Relaxed structures: V3GeN

Films of V3GeN with (110) faces were cut to different thicknesses. Each has the bulk's composition, and bare surfaces. Indices refer to the conventional cell of the ordered crystal (Cmcm). The in-plane lattice was held at the bulk's, and all atoms relaxed.

The (110) surface of V3GeN (Cmcm), 5.7 Å film, relaxed in r2SCAN:
20
Lattice="7.7301 0 0 0 5.2393 0 0 0 18.0042" pbc="T T F"
Ge 5.798 1.827 6.447
V 0.272 0.761 6.756
V 3.593 0.761 6.756
N 3.899 4.37 7.55
N 7.696 4.37 7.55
V 1.933 4.18 7.733
V 5.798 4.876 7.767
Ge 1.933 1.672 8.214
V 4.299 2.689 8.433
V 7.296 2.689 8.433
V 0.434 5.219 9.572
V 3.431 5.219 9.572
Ge 5.798 0.997 9.79
V 1.933 3.032 10.238
V 5.798 3.728 10.271
N 0.034 3.538 10.454
N 3.831 3.538 10.454
V 4.137 1.908 11.248
V 7.458 1.908 11.248
Ge 1.933 0.842 11.558

The (110) surface of V3GeN (Cmcm), 5.7 Å film, relaxed in PBEsol:
20
Lattice="7.7156 0 0 0 5.2203 0 0 0 18.0042" pbc="T T F"
Ge 5.787 1.836 6.6
V 0.309 0.774 6.806
V 3.549 0.774 6.806
N 3.869 4.341 7.525
N 7.704 4.341 7.525
V 1.929 4.108 7.708
V 5.787 4.707 7.713
Ge 1.929 1.652 8.335
V 4.234 2.717 8.498
V 7.339 2.717 8.498
V 0.376 5.163 9.506
V 3.481 5.163 9.506
Ge 5.787 1.007 9.669
V 1.929 3.172 10.291
V 5.787 3.772 10.296
N 0.012 3.539 10.479
N 3.846 3.539 10.479
V 4.166 1.885 11.198
V 7.407 1.885 11.198
Ge 1.929 0.823 11.404

The (110) surface of V3GeN (Cmcm), 8.6 Å film, relaxed in r2SCAN:
30
Lattice="7.7301 0 0 0 5.2393 0 0 0 20.8678" pbc="T T F"
Ge 5.798 1.834 6.571
V 0.295 0.763 6.724
V 3.57 0.763 6.724
N 3.892 4.363 7.505
N 7.703 4.363 7.505
V 1.933 4.209 7.68
V 5.798 4.737 7.723
Ge 1.933 1.713 8.214
V 4.226 2.761 8.538
V 7.369 2.761 8.538
V 0.378 5.194 9.433
V 3.487 5.194 9.433
Ge 5.798 1.079 9.63
V 1.933 3.106 10.315
N 0 3.526 10.434
N 3.865 3.526 10.434
V 5.798 3.946 10.553
Ge 1.933 0.733 11.237
V 4.243 1.857 11.434
V 7.352 1.857 11.434
V 0.361 4.291 12.33
V 3.504 4.291 12.33
Ge 5.798 0.099 12.653
V 1.933 2.315 13.145
V 5.798 2.843 13.187
N 0.027 2.689 13.363
N 3.838 2.689 13.363
V 4.16 1.05 14.144
V 7.435 1.05 14.144
Ge 1.933 5.218 14.297

The (110) surface of V3GeN (Cmcm), 8.6 Å film, relaxed in PBEsol:
30
Lattice="7.7156 0 0 0 5.2203 0 0 0 20.8678" pbc="T T F"
Ge 5.787 1.84 6.688
V 0.29 0.737 6.76
V 3.568 0.737 6.76
N 3.877 4.322 7.519
N 7.696 4.322 7.519
V 1.929 4.15 7.686
V 5.787 4.648 7.744
Ge 1.929 1.678 8.248
V 4.192 2.759 8.591
V 7.382 2.759 8.591
V 0.368 5.169 9.429
V 3.49 5.169 9.429
Ge 5.787 1.079 9.622
V 1.929 3.099 10.33
N 0 3.513 10.434
N 3.858 3.513 10.434
V 5.787 3.927 10.538
Ge 1.929 0.726 11.246
V 4.225 1.857 11.439
V 7.348 1.857 11.439
V 0.334 4.267 12.277
V 3.524 4.267 12.277
Ge 5.787 0.128 12.62
V 1.929 2.378 13.124
V 5.787 2.876 13.182
N 0.019 2.704 13.349
N 3.839 2.704 13.349
V 4.148 1.068 14.108
V 7.426 1.068 14.108
Ge 1.929 5.186 14.18

The (110) surface of V3GeN (Cmcm), 11.5 Å film, relaxed in r2SCAN:
40
Lattice="7.7301 0 0 0 5.2393 0 0 0 23.7314" pbc="T T F"
Ge 5.798 1.847 6.572
V 0.289 0.754 6.696
V 3.576 0.754 6.696
N 3.893 4.358 7.477
N 7.703 4.358 7.477
V 1.933 4.222 7.65
V 5.798 4.736 7.703
Ge 1.933 1.72 8.181
V 4.218 2.785 8.544
V 7.377 2.785 8.544
V 0.361 5.199 9.395
V 3.504 5.199 9.395
Ge 5.798 1.09 9.625
V 1.933 3.125 10.292
N 0.003 3.53 10.424
N 3.862 3.53 10.424
V 5.798 3.902 10.532
Ge 1.933 0.773 11.18
V 4.229 1.871 11.48
V 7.366 1.871 11.48
V 0.364 4.324 12.252
V 3.501 4.324 12.252
Ge 5.798 0.183 12.551
V 1.933 2.292 13.199
N 3.868 2.665 13.308
N 7.727 2.665 13.308
V 5.798 3.07 13.439
Ge 1.933 5.105 14.106
V 4.226 0.996 14.337
V 7.369 0.996 14.337
V 0.353 3.41 15.187
V 3.512 3.41 15.187
Ge 5.798 4.475 15.55
V 1.933 1.459 16.028
V 5.798 1.973 16.082
N 0.028 1.837 16.254
N 3.838 1.837 16.254
V 4.154 0.201 17.036
V 7.441 0.201 17.036
Ge 1.933 4.348 17.159

The (110) surface of V3GeN (Cmcm), 11.5 Å film, relaxed in PBEsol:
40
Lattice="7.7156 0 0 0 5.2203 0 0 0 23.7314" pbc="T T F"
Ge 5.787 1.841 6.695
V 0.287 0.727 6.76
V 3.571 0.727 6.76
N 3.877 4.307 7.509
N 7.697 4.307 7.509
V 1.929 4.142 7.674
V 5.787 4.639 7.732
Ge 1.929 1.674 8.251
V 4.191 2.764 8.608
V 7.382 2.764 8.608
V 0.341 5.157 9.41
V 3.517 5.157 9.41
Ge 5.787 1.077 9.626
V 1.929 3.148 10.327
N 3.861 3.512 10.451
N 7.712 3.512 10.451
V 5.787 3.898 10.542
Ge 1.929 0.764 11.173
V 4.218 1.862 11.484
V 7.355 1.862 11.484
V 0.361 4.311 12.248
V 3.497 4.311 12.248
Ge 5.787 0.188 12.558
V 1.929 2.275 13.189
N 0.003 2.66 13.281
N 3.855 2.66 13.281
V 5.787 3.024 13.405
Ge 1.929 5.095 14.106
V 4.199 1.015 14.321
V 7.374 1.015 14.321
V 0.333 3.408 15.123
V 3.524 3.408 15.123
Ge 5.787 4.499 15.481
V 1.929 1.533 15.999
V 5.787 2.031 16.057
N 0.019 1.865 16.222
N 3.839 1.865 16.222
V 4.145 0.225 16.971
V 7.428 0.225 16.971
Ge 1.929 4.331 17.037
